Crystal record: Cs2CdSnBr5Cl (Amm2)

This crystal was modelled from Cs2PbSnBr6 (P4/mmm; itself made from CsPbBr3 by substitution) by replacing 16.7% of the Br by Cl in an ordered pattern, then replacing Pb by Cd.

The geometry is from PBEsol (VASP, 450 eV cutoff) under symmetry constraints. Single-point runs followed with the hybrid HSE06@PBE (GPAW). Values from the machine-learned potential MACE-MPA-0 follow a separate relaxation.

Computing times, on virtual CPUs of a shared server
Method | k-points | One run
PBEsol (VASP) | 3×3×4 | not given
HSE06@PBE (GPAW) | 2×2×3 | 1.8 min on 4 CPUs
MACE-MPA-0 | n/a | under 1 s on 1 CPU
One run is the wall time to compute the 10-atom cell from scratch, at fixed geometry with those k-points, plus any analysis of its bands, orbitals and charges, which differs between methods.

The HSE06@PBE k-mesh misses a band edge, which was reached by a step of 0.52 eV along the PBEsol bands. The formation energy's elemental references include the Br2 molecule.

{"space_group": "Amm2 (No. 38)", "abc_angstrom": [5.691, 11.216, 10.93], "angles": [90, 90, 90], "sites": [["Cl", "2b", 0.5, 0, 0.7572], ["Br", "4e", 0.5, 0.257, 0.4977], ["Br", "2a", 0, 0, 0.5086], ["Br", "2b", 0.5, 0, 0.2426], ["Br", "2a", 0, 0, 0.9934], ["Sn", "2b", 0.5, 0, 0.5074], ["Cs", "4d", 0, 0.2482, 0.2508], ["Cd", "2b", 0.5, 0, 0.9939]]}

Property | PBEsol | HSE06@PBE | MACE-MPA-0
Band gap (eV) | 0.47 | 1.16 | n/a
Formation energy (eV/atom) | −1.384 | n/a | −1.424
Volume per atom (Å³) | 34.89 | n/a | 37.48
Harmonic-mean electron mass (m_e) | 0.280 | n/a | n/a

In PBEsol the gap is indirect; the valence edge is mainly Br p and Sn s; the conduction edge is mainly Cd s and Sn p. mBJ in the program VASP has no result, as it failed a test of convergence.

At 0 K, MACE-MPA-0 finds a vibration that is very soft or unstable.